Relaxed structures: Au2SnSb

In Au2SnSb, every Au atom was replaced by Ni, Cu or Ag. Each began in the structure of Au2SnSb, and the atoms and the lattice relaxed within its symmetry.

Au2SnSb (R-3m), relaxed in PBEsol (our DFT code):
{"group": "R-3m", "cell": {"a": 4.062, "c": 18.923}, "sites": [["Au", "6c", 0, 0, 0.25], ["Sb", "3b", 0, 0, 0.5], ["Sn", "3a", 0, 0, 0]]}

Au2SnSb (R-3m), relaxed in MS-PBEl (VASP):
{"group": "R-3m", "cell": {"a": 4.061, "c": 19.012}, "sites": [["Au", "6c", 0, 0, 0.2497], ["Sb", "3b", 0, 0, 0.5], ["Sn", "3a", 0, 0, 0]]}

Ni2SnSb (R-3m), unstable to distortion according to a learned potential, relaxed in LDA (VASP):
{"group": "R-3m", "cell": {"a": 3.791, "c": 16.271}, "sites": [["Ni", "6c", 0, 0, 0.2482], ["Sb", "3b", 0, 0, 0.5], ["Sn", "3a", 0, 0, 0]]}

Ni2SnSb (R-3m), unstable to distortion according to a learned potential, relaxed in r2SCAN (our DFT code) (doubtful: it relaxed to a cell whose proportions differ from the given one's by over 8%):
{"group": "R-3m", "cell": {"a": 3.76, "c": 17.421}, "sites": [["Ni", "6c", 0, 0, 0.2477], ["Sb", "3b", 0, 0, 0.5], ["Sn", "3a", 0, 0, 0]]}

Ni2SnSb (R-3m), unstable to distortion according to a learned potential, relaxed in MS-PBEl (VASP):
{"group": "R-3m", "cell": {"a": 3.87, "c": 16.118}, "sites": [["Ni", "6c", 0, 0, 0.2469], ["Sb", "3b", 0, 0, 0.5], ["Sn", "3a", 0, 0, 0]]}

Ni2SnSb (R-3m), unstable to distortion according to a learned potential, relaxed in HSE06 (our DFT code) (doubtful: it relaxed to a cell whose proportions differ from the given one's by over 8%):
{"group": "R-3m", "cell": {"a": 3.965, "c": 15.239}, "sites": [["Ni", "6c", 0, 0, 0.2465], ["Sb", "3b", 0, 0, 0.5], ["Sn", "3a", 0, 0, 0]]}

Cu2SnSb (R-3m), unstable to distortion according to a learned potential, relaxed in PBEsol (our DFT code):
{"group": "R-3m", "cell": {"a": 3.962, "c": 16.81}, "sites": [["Cu", "6c", 0, 0, 0.2459], ["Sb", "3b", 0, 0, 0.5], ["Sn", "3a", 0, 0, 0]]}

Cu2SnSb (R-3m), unstable to distortion according to a learned potential, relaxed in LDA (VASP):
{"group": "R-3m", "cell": {"a": 3.913, "c": 16.779}, "sites": [["Cu", "6c", 0, 0, 0.2471], ["Sb", "3b", 0, 0, 0.5], ["Sn", "3a", 0, 0, 0]]}

Cu2SnSb (R-3m), unstable to distortion according to a learned potential, relaxed in r2SCAN (our DFT code):
{"group": "R-3m", "cell": {"a": 3.984, "c": 17.065}, "sites": [["Cu", "6c", 0, 0, 0.2455], ["Sb", "3b", 0, 0, 0.5], ["Sn", "3a", 0, 0, 0]]}

Cu2SnSb (R-3m), unstable to distortion according to a learned potential, relaxed in MS-PBEl (VASP):
{"group": "R-3m", "cell": {"a": 3.975, "c": 16.824}, "sites": [["Cu", "6c", 0, 0, 0.2461], ["Sb", "3b", 0, 0, 0.5], ["Sn", "3a", 0, 0, 0]]}

Ag2SnSb (Fm-3m), unstable to distortion according to a learned potential, relaxed in LDA (VASP):
{"group": "Fm-3m", "cell": {"a": 6.947}, "sites": [["Ag", "8c", 0.25, 0.25, 0.25], ["Sb", "4b", 0, 0, 0.5], ["Sn", "4a", 0, 0, 0]]}

Ag2SnSb (Fm-3m), unstable to distortion according to a learned potential, relaxed in r2SCAN (our DFT code):
{"group": "Fm-3m", "cell": {"a": 7.117}, "sites": [["Ag", "8c", 0.25, 0.25, 0.25], ["Sb", "4b", 0, 0, 0.5], ["Sn", "4a", 0, 0, 0]]}

Ag2SnSb (Fm-3m), unstable to distortion according to a learned potential, relaxed in MS-PBEl (VASP):
{"group": "Fm-3m", "cell": {"a": 7.062}, "sites": [["Ag", "8c", 0.25, 0.25, 0.25], ["Sb", "4b", 0, 0, 0.5], ["Sn", "4a", 0, 0, 0]]}

Ag2SnSb (Fm-3m), unstable to distortion according to a learned potential, relaxed in HSE06 (our DFT code):
{"group": "Fm-3m", "cell": {"a": 7.136}, "sites": [["Ag", "8c", 0.25, 0.25, 0.25], ["Sb", "4b", 0, 0, 0.5], ["Sn", "4a", 0, 0, 0]]}

Ni2SnSb (R-3m), held on the lattice of Au2SnSb, relaxed in PBEsol (our DFT code):
{"group": "R-3m", "cell": {"a": 4.062, "c": 18.923}, "sites": [["Ni", "6c", 0, 0, 0.2078], ["Sb", "3b", 0, 0, 0.5], ["Sn", "3a", 0, 0, 0]]}

Ni2SnSb (R-3m), held on the lattice of Au2SnSb, relaxed in LDA (VASP):
{"group": "R-3m", "cell": {"a": 4.013, "c": 18.96}, "sites": [["Ni", "6c", 0, 0, 0.2131], ["Sb", "3b", 0, 0, 0.5], ["Sn", "3a", 0, 0, 0]]}

Ni2SnSb (R-3m), held on the lattice of Au2SnSb, relaxed in r2SCAN (our DFT code):
{"group": "R-3m", "cell": {"a": 4.08, "c": 19.208}, "sites": [["Ni", "6c", 0, 0, 0.2057], ["Sb", "3b", 0, 0, 0.5], ["Sn", "3a", 0, 0, 0]]}

Ni2SnSb (R-3m), held on the lattice of Au2SnSb, relaxed in MS-PBEl (VASP):
{"group": "R-3m", "cell": {"a": 4.06, "c": 19.026}, "sites": [["Ni", "6c", 0, 0, 0.2103], ["Sb", "3b", 0, 0, 0.5], ["Sn", "3a", 0, 0, 0]]}

Ni2SnSb (R-3m), held on the lattice of Au2SnSb, relaxed in HSE06 (our DFT code):
{"group": "R-3m", "cell": {"a": 4.054, "c": 19.475}, "sites": [["Ni", "6c", 0, 0, 0.2015], ["Sb", "3b", 0, 0, 0.5], ["Sn", "3a", 0, 0, 0]]}
